Relaxed structures: ScCdNi4

In ScCdNi4, every Ni atom was replaced by Pd, Pt or Au. Each began in the structure of ScCdNi4, and the atoms and the lattice relaxed within its symmetry.

ScCdNi4 (F-43m), relaxed in mBEEF (VASP):
{"group": "F-43m", "cell": {"a": 6.808}, "sites": [["Cd", "4c", 0.25, 0.25, 0.25], ["Ni", "16e", 0.1246, 0.1246, 0.6246], ["Sc", "4a", 0, 0, 0]]}

ScCdPd4 (F-43m), unstable to distortion according to a learned potential, relaxed in PBEsol (our DFT code):
{"group": "F-43m", "cell": {"a": 7.363}, "sites": [["Cd", "4d", 0.25, 0.25, 0.75], ["Pd", "16e", 0.1248, 0.1248, 0.3752], ["Sc", "4a", 0, 0, 0]]}

ScCdPd4 (F-43m), unstable to distortion according to a learned potential, relaxed in mBEEF (VASP):
{"group": "F-43m", "cell": {"a": 7.392}, "sites": [["Cd", "4d", 0.25, 0.25, 0.75], ["Pd", "16e", 0.1248, 0.1248, 0.3752], ["Sc", "4a", 0, 0, 0]]}

ScCdPd4 (F-43m), unstable to distortion according to a learned potential, relaxed in HSE06 (our DFT code):
{"group": "F-43m", "cell": {"a": 7.431}, "sites": [["Cd", "4d", 0.25, 0.25, 0.75], ["Pd", "16e", 0.1248, 0.1248, 0.3752], ["Sc", "4a", 0, 0, 0]]}

ScCdPt4 (F-43m), unstable to distortion according to a learned potential, relaxed in PBEsol (our DFT code):
{"group": "F-43m", "cell": {"a": 7.43}, "sites": [["Cd", "4c", 0.25, 0.25, 0.25], ["Pt", "16e", 0.1247, 0.1247, 0.6247], ["Sc", "4a", 0, 0, 0]]}

ScCdPt4 (F-43m), unstable to distortion according to a learned potential, relaxed in mBEEF (VASP):
{"group": "F-43m", "cell": {"a": 7.395}, "sites": [["Cd", "4d", 0.25, 0.25, 0.75], ["Pt", "16e", 0.1246, 0.1246, 0.3754], ["Sc", "4a", 0, 0, 0]]}

ScCdPt4 (F-43m), unstable to distortion according to a learned potential, relaxed in HSE06 (our DFT code):
{"group": "F-43m", "cell": {"a": 7.462}, "sites": [["Cd", "4c", 0.25, 0.25, 0.25], ["Pt", "16e", 0.1246, 0.1246, 0.6246], ["Sc", "4a", 0, 0, 0]]}

ScCdAu4 (F-43m), unstable to distortion according to a learned potential, relaxed in PBEsol (our DFT code):
{"group": "F-43m", "cell": {"a": 7.667}, "sites": [["Au", "16e", 0.125, 0.125, 0.625], ["Cd", "4c", 0.25, 0.25, 0.25], ["Sc", "4a", 0, 0, 0]]}

ScCdAu4 (F-43m), unstable to distortion according to a learned potential, relaxed in mBEEF (VASP):
{"group": "F-43m", "cell": {"a": 7.652}, "sites": [["Au", "16e", 0.125, 0.125, 0.375], ["Cd", "4d", 0.25, 0.25, 0.75], ["Sc", "4a", 0, 0, 0]]}

ScCdAu4 (F-43m), unstable to distortion according to a learned potential, relaxed in HSE06 (our DFT code):
{"group": "F-43m", "cell": {"a": 7.747}, "sites": [["Au", "16e", 0.1249, 0.1249, 0.6249], ["Cd", "4c", 0.25, 0.25, 0.25], ["Sc", "4a", 0, 0, 0]]}

ScCdPd4 (F-43m), held on the lattice of ScCdNi4, relaxed in r2SCAN (our DFT code):
{"group": "F-43m", "cell": {"a": 6.812}, "sites": [["Cd", "4d", 0.25, 0.25, 0.75], ["Pd", "16e", 0.1248, 0.1248, 0.3752], ["Sc", "4a", 0, 0, 0]]}

ScCdPd4 (F-43m), held on the lattice of ScCdNi4, relaxed in PBEsol (our DFT code):
{"group": "F-43m", "cell": {"a": 6.779}, "sites": [["Cd", "4d", 0.25, 0.25, 0.75], ["Pd", "16e", 0.1248, 0.1248, 0.3752], ["Sc", "4a", 0, 0, 0]]}

ScCdPd4 (F-43m), held on the lattice of ScCdNi4, relaxed in mBEEF (VASP):
{"group": "F-43m", "cell": {"a": 6.808}, "sites": [["Cd", "4c", 0.25, 0.25, 0.25], ["Pd", "16e", 0.1248, 0.1248, 0.6248], ["Sc", "4a", 0, 0, 0]]}

ScCdPd4 (F-43m), held on the lattice of ScCdNi4, relaxed in HSE06 (our DFT code):
{"group": "F-43m", "cell": {"a": 6.827}, "sites": [["Cd", "4c", 0.25, 0.25, 0.25], ["Pd", "16e", 0.1248, 0.1248, 0.6248], ["Sc", "4a", 0, 0, 0]]}
